Crystal record: CdCr4O9 (P4/n)

The starting structure is that of CaV4O9 (P4/n), with V replaced by Cr, and Ca replaced by Cd.

VASP relaxed the atoms and the lattice in PBE+U, with PBE PAW potentials (O, Cr_pv, Cd), a 520 eV cutoff, Gaussian smearing of 0.05 eV, U = 3.7 eV on Cr d and 3×3×5 k-points along the computed cell's own vectors. r2SCAN was run once at that geometry, with no U, from the same starting spins. Its potential for Cr has the 3p shell in the core. The spins are collinear and spin–orbit coupling is left out, so no moment has an orbital part. An atom's moment is the part within a sphere round it, so the atoms' moments needn't add up to the cell's. In a test, such moments on V to Ni lay typically 0.2 to 0.4 μB from measured ordered moments. In a test, a search of spin orders like the one below ended with antiparallel spins for three in four known antiferromagnets, and with parallel ones for seven in eight ferromagnets.

Computing times, on virtual CPUs of a shared server
Method | k-points | Work | Runs | Total CPU time
PBE+U (VASP) | 3×3×5 | 1 cell of 28 atoms, relaxed | 6 | 2.2 h
r2SCAN (VASP) | 3×3×5 | 1 cell of 28 atoms, fixed geometry | 1 | 50 min
A total includes any relaxation, mostly from another method's geometry, and further runs for band edges, spin states, other properties or references, whose cells and meshes can differ.

The PBE+U formation energy is against the pure elements, each relaxed by the same method but with no U on Cr. It includes the fitted corrections of Wang et al. (2021) that the Materials Project uses: −0.687 eV for each O and −1.999 eV for each Cr. In a test on known compounds, such values lay typically 0.05 eV per atom from measured enthalpies, and over 0.18 in one case of ten. It doesn't show whether the crystal is stable against other compounds.

The crystal is tetragonal, P4/n (No. 85, origin choice 1), with a = 8.477 Å, c = 4.853 Å. These and the sites are of the conventional cell, and the computed one has 28 atoms.

Element | Site | Position | Spin moment in PBE+U (μB) | Spin moment in r2SCAN (μB)
O | 2b | 0, 0, 1/2 | −0.06 | −0.03
O | 8g | 0.2548, 0.0766, 0.0461 | −0.21 | −0.15
O | 8g | 0.1042, 0.2875, 0.4748 | −0.09 | −0.06
Cr | 8g | 0.2105, 0.0918, 0.3826 | 2.29 | 2.15
Cd | 2c | 0, 1/2, 0.1115 | 0.03 | 0.04

Net spin moment of the 28-atom cell: PBE+U gives 16.00 μB, r2SCAN gives 16.00 μB
Formation energy: PBE+U gives −1.749 eV/atom
Volume: PBE+U gives 12.46 Å³ per atom

In PBE+U the state given has parallel spins, and a gap at the computed k-points. Its spins started with sizes of 4 μB on Cr. The crystal was first relaxed from a start with parallel spins, and two other patterns of signs were then tried at that geometry. The first state is the one given. The nearest other had antiparallel spins that cancel, and lay 26 meV per atom of Cr above it. An order that wasn't tried may lie lower. The relaxation kept the symmetry of the atoms and their starting spins. Any distortions of under 0.02 Å were then averaged out.